Relaxed structures: Sc2InAlN4

In Sc2InAlN4, every In atom was replaced by B or Ga. Each began in the structure of Sc2InAlN4, and the atoms and the lattice relaxed within its symmetry.

Sc2InAlN4 (R3m), relaxed in PBEsol (Quantum ESPRESSO):
{"group": "R3m", "cell": {"a": 3.129, "c": 30.536}, "sites": [["Al", "3a", 0, 0, 0.4985], ["In", "3a", 0, 0, 0.2481], ["N", "3a", 0, 0, 0.1282], ["N", "3a", 0, 0, 0.3768], ["N", "3a", 0, 0, 0.6265], ["N", "3a", 0, 0, 0.8678], ["Sc", "3a", 0, 0, 0.0011], ["Sc", "3a", 0, 0, 0.7529]]}

Sc2InAlN4 (R3m), relaxed in PBE (VASP):
{"group": "R3m", "cell": {"a": 3.162, "c": 30.893}, "sites": [["Al", "3a", 0, 0, 0.5015], ["In", "3a", 0, 0, 0.752], ["N", "3a", 0, 0, 0.1326], ["N", "3a", 0, 0, 0.3734], ["N", "3a", 0, 0, 0.6231], ["N", "3a", 0, 0, 0.8716], ["Sc", "3a", 0, 0, 0.247], ["Sc", "3a", 0, 0, 0.9988]]}

Sc2InAlN4 (R3m), relaxed in TPSS (VASP):
{"group": "R3m", "cell": {"a": 3.155, "c": 30.846}, "sites": [["Al", "3a", 0, 0, 0.4986], ["In", "3a", 0, 0, 0.2479], ["N", "3a", 0, 0, 0.1286], ["N", "3a", 0, 0, 0.377], ["N", "3a", 0, 0, 0.6266], ["N", "3a", 0, 0, 0.8673], ["Sc", "3a", 0, 0, 0.0012], ["Sc", "3a", 0, 0, 0.753]]}

Sc2BAlN4 (R3m), unstable to distortion according to a learned potential, relaxed in PBEsol (Quantum ESPRESSO):
{"group": "R3m", "cell": {"a": 2.951, "c": 28.629}, "sites": [["Al", "3a", 0, 0, 0.4941], ["B", "3a", 0, 0, 0.7508], ["N", "3a", 0, 0, 0.1204], ["N", "3a", 0, 0, 0.3864], ["N", "3a", 0, 0, 0.6272], ["N", "3a", 0, 0, 0.8674], ["Sc", "3a", 0, 0, 0.0066], ["Sc", "3a", 0, 0, 0.2469]]}

Sc2BAlN4 (R3m), unstable to distortion according to a learned potential, relaxed in PBE (VASP):
{"group": "R3m", "cell": {"a": 2.98, "c": 28.9}, "sites": [["Al", "3a", 0, 0, 0.5061], ["B", "3a", 0, 0, 0.2491], ["N", "3a", 0, 0, 0.1328], ["N", "3a", 0, 0, 0.3728], ["N", "3a", 0, 0, 0.6133], ["N", "3a", 0, 0, 0.8792], ["Sc", "3a", 0, 0, 0.7533], ["Sc", "3a", 0, 0, 0.9934]]}

Sc2GaAlN4 (R3m), relaxed in TPSS (VASP):
{"group": "R3m", "cell": {"a": 3.082, "c": 29.95}, "sites": [["Al", "3a", 0, 0, 0.5017], ["Ga", "3a", 0, 0, 0.248], ["N", "3a", 0, 0, 0.1305], ["N", "3a", 0, 0, 0.3753], ["N", "3a", 0, 0, 0.6208], ["N", "3a", 0, 0, 0.8727], ["Sc", "3a", 0, 0, 0.7531], ["Sc", "3a", 0, 0, 0.9979]]}

Sc2GaAlN4 (R3m), held on the lattice of Sc2InAlN4, relaxed in PBEsol (Quantum ESPRESSO):
{"group": "R3m", "cell": {"a": 3.129, "c": 30.536}, "sites": [["Al", "3a", 0, 0, 0.5014], ["Ga", "3a", 0, 0, 0.2484], ["N", "3a", 0, 0, 0.1297], ["N", "3a", 0, 0, 0.3752], ["N", "3a", 0, 0, 0.6214], ["N", "3a", 0, 0, 0.8728], ["Sc", "3a", 0, 0, 0.7528], ["Sc", "3a", 0, 0, 0.9982]]}

Sc2GaAlN4 (R3m), held on the lattice of Sc2InAlN4, relaxed in PBE (VASP):
{"group": "R3m", "cell": {"a": 3.162, "c": 30.893}, "sites": [["Al", "3a", 0, 0, 0.5015], ["Ga", "3a", 0, 0, 0.2484], ["N", "3a", 0, 0, 0.1298], ["N", "3a", 0, 0, 0.3753], ["N", "3a", 0, 0, 0.6214], ["N", "3a", 0, 0, 0.8724], ["Sc", "3a", 0, 0, 0.753], ["Sc", "3a", 0, 0, 0.9984]]}
